Relaxed structures: Zr2In3Al3

One point defect at a time was put into Zr2In3Al3: Al vacancy (next to 4 Al, 4 In and 4 Zr); In-on-Al antisite (next to 4 Al, 4 In and 4 Zr); Al-on-In antisite (next to 4 Al, 4 In and 4 Zr). The perfect cell has 32 atoms. Its lattice was held, and the atoms relaxed.

A neutral Al vacancy (next to 4 Al, 4 In and 4 Zr) in Zr2In3Al3 (P-4m2), 32-atom cell, relaxed in PBE (GPAW):
{"group": "I-4m2", "cell": {"a": 8.607, "c": 17.272}, "sites": [["Al", "2d", 0, 0.5, 0.75], ["Al", "4e", 0, 0, 0.25], ["Al", "8i", 0, 0.2438, 0.8724], ["Al", "8i", 0, 0.2499, 0.368], ["In", "2a", 0, 0, 0], ["In", "2b", 0, 0, 0.5], ["In", "4f", 0, 0.5, 0.0005], ["In", "8i", 0, 0.2498, 0.6261], ["In", "8i", 0, 0.2648, 0.1345], ["Zr", "8g", 0.248, 0.248, 0], ["Zr", "8h", 0.2412, 0.2587, 0.75]]}

A neutral In-on-Al antisite (next to 4 Al, 4 In and 4 Zr) in Zr2In3Al3 (P-4m2), 32-atom cell, relaxed in PBE (GPAW):
{"group": "I-4m2", "cell": {"a": 8.607, "c": 17.272}, "sites": [["Al", "2d", 0, 0.5, 0.75], ["Al", "4e", 0, 0, 0.2516], ["Al", "8i", 0, 0.2437, 0.3722], ["Al", "8i", 0, 0.2516, 0.8718], ["In", "2a", 0, 0, 0], ["In", "2b", 0, 0, 0.5], ["In", "2c", 0, 0.5, 0.25], ["In", "4f", 0, 0.5, 0.003], ["In", "8i", 0, 0.2434, 0.1281], ["In", "8i", 0, 0.2518, 0.6266], ["Zr", "8g", 0.2493, 0.2493, 0], ["Zr", "8h", 0.2443, 0.2557, 0.75]]}

A neutral Al-on-In antisite (next to 4 Al, 4 In and 4 Zr) in Zr2In3Al3 (P-4m2), 32-atom cell, relaxed in PBE (GPAW):
{"group": "I-4m2", "cell": {"a": 8.607, "c": 17.272}, "sites": [["Al", "2a", 0, 0, 0], ["Al", "2c", 0, 0.5, 0.25], ["Al", "2d", 0, 0.5, 0.75], ["Al", "4e", 0, 0, 0.2519], ["Al", "8i", 0, 0.2448, 0.8728], ["Al", "8i", 0, 0.2509, 0.3711], ["In", "2b", 0, 0, 0.5], ["In", "4f", 0, 0.5, 0.0018], ["In", "8i", 0, 0.2445, 0.1279], ["In", "8i", 0, 0.2513, 0.6267], ["Zr", "8g", 0.2441, 0.2441, 0], ["Zr", "8h", 0.2486, 0.2514, 0.75]]}
